Relaxed structures: AuAg14Zn

One point defect at a time was put into AuAg14Zn: Zn-on-Ag antisite (site 1 of 7); H interstitial. The perfect cell has 32 atoms. Its lattice was held, and the atoms relaxed.

AuAg14Zn (Amm2), relaxed in r2SCAN+D3(BJ)-ATM:
{"group": "Amm2", "cell": {"a": 9.462, "b": 5.719, "c": 9.982}, "sites": [["Ag", "2a", 0, 0, 0.4991], ["Ag", "2a", 0, 0, 0.9999], ["Ag", "4c", 0.2477, 0, 0.6649], ["Ag", "4c", 0.2516, 0, 0.1663], ["Ag", "4d", 0, 0.2491, 0.2504], ["Ag", "4e", 0.5, 0.2497, 0.5819], ["Ag", "8f", 0.2528, 0.248, 0.4147], ["Au", "2b", 0.5, 0, 0.831], ["Zn", "2b", 0.5, 0, 0.3306]]}

A neutral Zn-on-Ag antisite (site 1 of 7) in AuAg14Zn (Amm2), 32-atom cell, relaxed in r2SCAN:
32
Lattice="0 -5.7466 0 -9.499 0 0 0 0 -10.0269" pbc="T T T"
Ag -4.75 -4.313 -9.203
Ag -4.75 -1.434 -9.203
Ag -7.134 -2.873 -8.368
Ag -2.365 -2.873 -8.368
Ag -7.136 0 -8.378
Ag -2.363 0 -8.378
Ag 0 -4.324 -7.554
Ag 0 -1.423 -7.554
Au -4.75 -2.873 -6.699
Zn -4.75 0 -6.711
Ag -7.099 -4.324 -5.872
Ag -2.4 -4.324 -5.872
Ag -7.099 -1.423 -5.872
Ag -2.4 -1.423 -5.872
Ag 0 -2.873 -5.021
Ag 0 0 -5.029
Ag -4.75 -4.31 -4.187
Ag -4.75 -1.436 -4.187
Ag -7.139 0 -3.363
Ag -2.36 0 -3.363
Ag -7.115 -2.873 -3.341
Ag -2.384 -2.873 -3.341
Ag 0 -4.319 -2.479
Ag 0 -1.428 -2.479
Zn -4.75 -2.873 -1.692
Au -4.75 0 -1.682
Ag -7.123 -4.308 -0.845
Ag -2.376 -4.308 -0.845
Ag -7.123 -1.438 -0.845
Ag -2.376 -1.438 -0.845
Ag 0 -2.873 -0.01
Zn 0 0 -0.001

A neutral Zn-on-Ag antisite (site 1 of 7) in AuAg14Zn (Amm2), 32-atom cell, relaxed in PBEsol:
32
Lattice="0 -5.6855 0 -9.3823 0 0 0 0 -9.9057" pbc="T T T"
Ag -4.691 -4.267 -9.09
Ag -4.691 -1.418 -9.09
Ag -7.046 -2.843 -8.267
Ag -2.336 -2.843 -8.267
Ag -7.044 0 -8.275
Ag -2.338 0 -8.275
Ag 0 -4.278 -7.463
Ag 0 -1.408 -7.463
Au -4.691 -2.843 -6.615
Zn -4.691 0 -6.623
Ag -7.015 -4.276 -5.8
Ag -2.367 -4.276 -5.8
Ag -7.015 -1.41 -5.8
Ag -2.367 -1.41 -5.8
Ag 0 -2.843 -4.963
Ag 0 0 -4.971
Ag -4.691 -4.264 -4.134
Ag -4.691 -1.422 -4.134
Ag -7.028 -2.843 -3.302
Ag -2.354 -2.843 -3.302
Ag -7.05 0 -3.321
Ag -2.333 0 -3.321
Ag 0 -4.271 -2.456
Ag 0 -1.414 -2.456
Zn -4.691 -2.843 -1.669
Au -4.691 0 -1.66
Ag -7.036 -4.263 -0.836
Ag -2.346 -4.263 -0.836
Ag -7.036 -1.422 -0.836
Ag -2.346 -1.422 -0.836
Ag 0 -2.843 -0.013
Zn 0 0 -0.004

A neutral Zn-on-Ag antisite (site 1 of 7) in AuAg14Zn (Amm2), 32-atom cell, relaxed in r2SCAN+D3(BJ)-ATM:
32
Lattice="0 -5.7187 0 -9.4617 0 0 0 0 -9.9818" pbc="T T T"
Ag -4.731 -4.292 -9.162
Ag -4.731 -1.427 -9.162
Ag -7.107 -2.859 -8.331
Ag -2.355 -2.859 -8.331
Ag -7.107 0 -8.34
Ag -2.355 0 -8.34
Ag 0 -4.303 -7.52
Ag 0 -1.415 -7.52
Au -4.731 -2.859 -6.669
Zn -4.731 0 -6.68
Ag -7.072 -4.303 -5.845
Ag -2.39 -4.303 -5.845
Ag -7.072 -1.416 -5.845
Ag -2.39 -1.416 -5.845
Ag 0 -2.859 -4.998
Ag 0 0 -5.007
Ag -4.731 -4.29 -4.168
Ag -4.731 -1.429 -4.168
Ag -7.087 -2.859 -3.326
Ag -2.375 -2.859 -3.326
Ag -7.112 0 -3.348
Ag -2.35 0 -3.348
Ag 0 -4.298 -2.468
Ag 0 -1.421 -2.468
Zn -4.731 -2.859 -1.682
Au -4.731 0 -1.675
Ag -7.096 -4.288 -0.842
Ag -2.365 -4.288 -0.842
Ag -7.096 -1.431 -0.842
Ag -2.365 -1.431 -0.842
Ag 0 -2.859 -0.01
Zn 0 0 -0.001

A neutral H interstitial in AuAg14Zn (Amm2), 32-atom cell, relaxed in r2SCAN:
33
Lattice="0 -5.7466 0 -9.499 0 0 0 0 -10.0269" pbc="T T T"
Ag -4.741 -4.309 -9.206
Ag -4.741 -1.438 -9.206
Ag -7.119 -2.873 -8.409
Ag -2.357 -2.873 -8.376
Ag -7.095 0 -8.376
Ag -2.39 0 -8.357
Ag -0.018 -4.342 -7.538
Ag -0.018 -1.405 -7.538
H -8.398 -2.873 -6.673
Au -4.738 -2.873 -6.707
Zn -4.752 0 -6.72
Ag -7.068 -4.344 -5.859
Ag -2.41 -4.324 -5.863
Ag -7.068 -1.402 -5.859
Ag -2.41 -1.422 -5.863
Ag -0.022 -2.873 -4.976
Ag -0.01 0 -5.01
Ag -4.745 -4.309 -4.183
Ag -4.745 -1.438 -4.183
Ag -7.145 0 -3.356
Ag -2.358 0 -3.354
Ag -7.097 -2.873 -3.335
Ag -2.383 -2.873 -3.344
Ag -9.496 -4.308 -2.502
Ag -9.496 -1.439 -2.502
Zn -4.738 -2.873 -1.696
Au -4.747 0 -1.69
Ag -7.092 -4.3 -0.858
Ag -2.402 -4.298 -0.854
Ag -7.092 -1.447 -0.858
Ag -2.402 -1.448 -0.854
Ag -0.003 -2.873 -0.025
Ag -9.495 0 -0.011

A neutral H interstitial in AuAg14Zn (Amm2), 32-atom cell, relaxed in PBEsol:
33
Lattice="0 -5.6855 0 -9.3823 0 0 0 0 -9.9057" pbc="T T T"
Ag -4.684 -4.263 -9.093
Ag -4.684 -1.423 -9.093
Ag -7.035 -2.843 -8.302
Ag -2.331 -2.843 -8.274
Ag -7.01 0 -8.272
Ag -2.362 0 -8.259
Ag -0.017 -4.292 -7.446
Ag -0.017 -1.394 -7.446
H -8.272 -2.843 -6.602
Au -4.679 -2.843 -6.624
Zn -4.691 0 -6.634
Ag -6.989 -4.293 -5.787
Ag -2.377 -4.276 -5.793
Ag -6.989 -1.392 -5.787
Ag -2.377 -1.409 -5.793
Ag -0.009 0 -4.953
Ag -0.019 -2.843 -4.923
Ag -4.687 -4.263 -4.132
Ag -4.687 -1.422 -4.132
Ag -7.011 -2.843 -3.296
Ag -2.357 -2.843 -3.303
Ag -7.055 0 -3.313
Ag -2.329 0 -3.313
Ag -9.38 -4.261 -2.475
Ag -9.38 -1.425 -2.475
Zn -4.683 -2.843 -1.671
Au -4.689 0 -1.668
Ag -7.008 -4.255 -0.847
Ag -2.37 -4.253 -0.844
Ag -7.008 -1.43 -0.847
Ag -2.37 -1.432 -0.844
Ag -0.003 -2.843 -0.026
Ag -9.378 0 -0.012

A neutral H interstitial in AuAg14Zn (Amm2), 32-atom cell, relaxed in r2SCAN+D3(BJ)-ATM:
33
Lattice="0 -5.7187 0 -9.4617 0 0 0 0 -9.9818" pbc="T T T"
Ag -4.723 -4.287 -9.166
Ag -4.723 -1.432 -9.166
Ag -7.092 -2.859 -8.371
Ag -2.347 -2.859 -8.338
Ag -7.067 0 -8.337
Ag -2.383 0 -8.319
Ag -0.018 -4.32 -7.504
Ag -0.018 -1.399 -7.504
Au -4.719 -2.859 -6.678
Zn -4.732 0 -6.689
H -8.357 -2.859 -6.642
Ag -7.042 -4.322 -5.832
Ag -2.399 -4.303 -5.837
Ag -7.042 -1.396 -5.832
Ag -2.399 -1.416 -5.837
Ag -0.023 -2.859 -4.953
Ag -0.009 0 -4.988
Ag -4.727 -4.288 -4.165
Ag -4.727 -1.431 -4.165
Ag -7.069 -2.859 -3.321
Ag -2.375 -2.859 -3.329
Ag -7.117 0 -3.341
Ag -2.348 0 -3.339
Ag -9.459 -4.286 -2.491
Ag -9.459 -1.433 -2.491
Zn -4.72 -2.859 -1.688
Au -4.729 0 -1.683
Ag -7.065 -4.279 -0.854
Ag -2.392 -4.277 -0.85
Ag -7.065 -1.44 -0.854
Ag -2.392 -1.442 -0.85
Ag -0.003 -2.859 -0.025
Ag -9.458 0 -0.011
